Magnetic moments of Mn4FeGaO7 (P63/mmc)

The starting structure is that of Zn4InGaO7 (P63/mmc), with Zn replaced by Mn, In replaced by Ga, and Ga replaced by Fe.

Method
VASP relaxed the atoms and the lattice in PBE+U, with PBE PAW potentials (O, Mn_pv, Fe_pv, Ga_d), a 520 eV cutoff, Gaussian smearing of 0.05 eV, U = 3.9 eV on Mn d, U = 5.3 eV on Fe d and 8×8×1 k-points along the computed cell's own vectors. r2SCAN was run once at that geometry, with no U, from the same starting spins. The spins are collinear and spin–orbit coupling is left out, so no moment has an orbital part. An atom's moment is the part within a sphere round it, so the atoms' moments needn't add up to the cell's. In a test, such moments on V to Ni lay typically 0.2 to 0.4 μB from measured ordered moments. In a test, a search of spin orders like the one below ended with antiparallel spins for three in four known antiferromagnets, and with parallel ones for seven in eight ferromagnets.

Computing times, on virtual CPUs of a shared Intel Xeon server
Method | k-points | Work | Runs | Total CPU time
PBE+U (VASP) | 8×8×1 | 1 cell of 26 atoms, relaxed | 8 | 7 h
r2SCAN (VASP) | 8×8×1 | 1 cell of 26 atoms, fixed geometry | 1 | 72 min
A total includes any relaxation, mostly from another method's geometry, and further runs for band edges, spin states, other properties or references, whose cells and meshes can differ.

In a metal, r2SCAN tends to overstate moments. The PBE+U formation energy is against the pure elements, each relaxed by the same method but with no U on Mn or Fe. It includes the fitted corrections of Wang et al. (2021) that the Materials Project uses: −0.687 eV for each O, −1.668 eV for each Mn and −2.256 eV for each Fe. In a test on known compounds, such values lay typically 0.05 eV per atom from measured enthalpies, and over 0.18 in one case of ten. It doesn't show whether the crystal is stable against other compounds.

Structure
The crystal is hexagonal (P63/mmc). Its 26-atom cell in fractional coordinates:
a, b, c = 3.351, 3.351, 34.278 Å; α, β, γ = 90°, 90°, 120°
O 0.3333 0.6667 0.9726
O 0.6667 0.3333 0.0274
O 0.6667 0.3333 0.4726
O 0.3333 0.6667 0.5274
O 0 0 0.8903
O 0 0 0.1097
O 0 0 0.3903
O 0 0 0.6097
O 0.3333 0.6667 0.8093
O 0.6667 0.3333 0.1907
O 0.6667 0.3333 0.3093
O 0.3333 0.6667 0.6907
O 0 0 0.75
O 0 0 0.25
Mn 0.3333 0.6667 0.9118
Mn 0.6667 0.3333 0.0882
Mn 0.6667 0.3333 0.4118
Mn 0.3333 0.6667 0.5882
Mn 0 0 0.8301
Mn 0 0 0.1699
Mn 0 0 0.3301
Mn 0 0 0.6699
Fe 0.3333 0.6667 0.75
Fe 0.6667 0.3333 0.25
Ga 0 0 0
Ga 0 0 0.5

Spin moments in μB, in the same order of atoms:
PBE+U: 0.01 −0.01 −0.01 0.01 0.06 −0.06 −0.06 0.06 0.03 −0.03 −0.03 0.03 0.24 −0.24 4.56 −4.56 −4.56 4.56 −4.53 4.53 4.53 −4.53 4.27 −4.27 0.00 0.00
r2SCAN: 0.02 −0.02 −0.02 0.02 0.10 −0.10 −0.10 0.10 −0.01 0.01 0.01 −0.01 0.32 −0.32 4.45 −4.45 −4.45 4.45 −4.37 4.37 4.37 −4.37 4.03 −4.03 0.00 0.00

Results
Net spin moment of the 26-atom cell: PBE+U gives 0.00 μB, r2SCAN gives 0.00 μB
Formation energy: PBE+U gives −1.892 eV/atom
Volume: PBE+U gives 12.82 Å³ per atom

In PBE+U the state given has antiparallel spins that cancel, and no gap or one of under 0.1 eV. Its spins started with sizes of 5 μB on Mn and 5 μB on Fe. The crystal was first relaxed from a start with parallel spins, and two other patterns of signs were then tried at that geometry. The lower lay 66 meV per atom of Fe or Mn below the first state, so it was relaxed in its turn and is the one given. The first had parallel spins, with a net moment of 49.54 μB for this cell. An order that wasn't tried may lie lower. The relaxation kept the symmetry of the atoms and their starting spins. Any distortions of under 0.02 Å were then averaged out.